Computed properties of HfSnSi2O8 (P-4)

HfSnSi2O8 was built from GeSiO4 (I-4; itself made from SiO2 by substitution) by replacing Ge by C, then replacing C by Sn, then making a 1 + 1 superlattice of Sn and Hf (100) planes.

How was it computed?
The geometry is from PBE (VASP, 520 eV cutoff) under symmetry constraints. Single-point runs followed with the hybrid HSE06@PBE (GPAW). Values from the machine-learned potential SevenNet-l3i5 follow a separate relaxation.

Computing times, on virtual CPUs of a shared server
Method | k-points | One run
PBE (VASP) | 5×5×4 | not given
mBJ (VASP) | 5×5×4 | not given
HSE06@PBE (GPAW) | 3×3×2 | 1.7 min on 4 CPUs
SevenNet-l3i5 | n/a | under 1 s on 1 CPU
One run is the wall time to compute the 12-atom cell from scratch, at fixed geometry with those k-points, plus any analysis of its bands, orbitals and charges, which differs between methods.

Where are the atoms?
The crystal is tetragonal (P-4). Its primitive cell in POSCAR format:
HfSnSi2O8
1.0
-5.5125 0 0
0 0 -5.5125
0 -8.0496 0
O Si Hf Sn
8 2 1 1
Direct
0.2744 0.91 0.1384
0.7767 0.3937 0.6319
0.6063 0.7767 0.3681
0.09 0.2744 0.8616
0.91 0.7256 0.8616
0.3937 0.2233 0.3681
0.2233 0.6063 0.6319
0.7256 0.09 0.1384
0.5 0 0.255
0 0.5 0.745
0 0 0
0.5 0.5 0.5

What does the calculation predict?
Property | Method and value
Band gap (eV) | PBE gives 3.59, HSE06@PBE gives 5.38
Formation energy (eV/atom) | PBE gives −2.557, SevenNet-l3i5 gives −2.544
Volume per atom (Å³) | PBE gives 20.38, SevenNet-l3i5 gives 20.54
Bulk modulus (GPa) | SevenNet-l3i5 gives 16
Harmonic-mean electron mass (m_e) | PBE gives 0.907

In PBE the gap is direct in this ordered cell; the valence edge is mainly O p; the conduction edge is mainly Sn s, O p and O s.

What is known of its stability?
At 0 K, SevenNet-l3i5 finds no imaginary vibration in a supercell of 48 atoms.